Monoclinic SiCO4 from first principles

The starting structure is that of SiO2 (Cc), with half of the Si replaced by C in one ordered arrangement.

PBE: plane-wave DFT (Quantum ESPRESSO), gave the structure
PBE0@PBE: hybrid DFT (GPAW), at the PBE geometry
MACE-MPA-0: machine-learned potential, relaxed for itself

Computing times, on virtual CPUs of a shared server
Method | k-points | One run
PBE (Quantum ESPRESSO) | 7×7×4 | 2.8 min on 8 CPUs
PBE0@PBE (GPAW) | 4×4×2 | not given
MACE-MPA-0 | n/a | under 1 s on 1 CPU
One run is the wall time to compute the 12-atom cell from scratch, at fixed geometry with those k-points, plus any analysis of its bands, orbitals and charges, which differs between methods.

The formation energy's elemental references include diamond-cubic C.

The crystal is monoclinic (Cc). Its primitive cell in POSCAR format:
SiCO4
1.0
2.2498 -3.9054 0.0143
2.2498 3.9054 0.0143
-0.1661 0 7.4859
C O Si
2 8 2
Direct
0.7873 0.3595 0.7111
0.3595 0.7873 0.2111
0.4911 0.8404 0.0415
0.5615 0.7233 0.3288
0.3697 0.0853 0.2723
0.8404 0.4911 0.5415
0.0853 0.3697 0.7723
0.5249 0.0204 0.7063
0.7233 0.5615 0.8288
0.0204 0.5249 0.2063
0.4506 0.7003 0.8376
0.7003 0.4506 0.3376

Si has 4 O at 1.62 to 1.64 Å; C has 4 O at 1.38 to 1.39 Å.

Property | Method and value
Band gap (eV) | PBE gives 6.51, PBE0@PBE gives 9.22
Formation energy (eV/atom) | PBE gives −1.765, MACE-MPA-0 gives −1.956
Volume per atom (Å³) | PBE gives 10.96, MACE-MPA-0 gives 11.11
Bulk modulus (GPa) | MACE-MPA-0 gives 62
Harmonic-mean electron mass (m_e) | PBE gives 0.580

In PBE the gap is nearly direct; the valence edge is mainly O p; the conduction edge is mainly Si s and O s.

At 0 K, MACE-MPA-0 finds no imaginary vibration in a supercell of 48 atoms.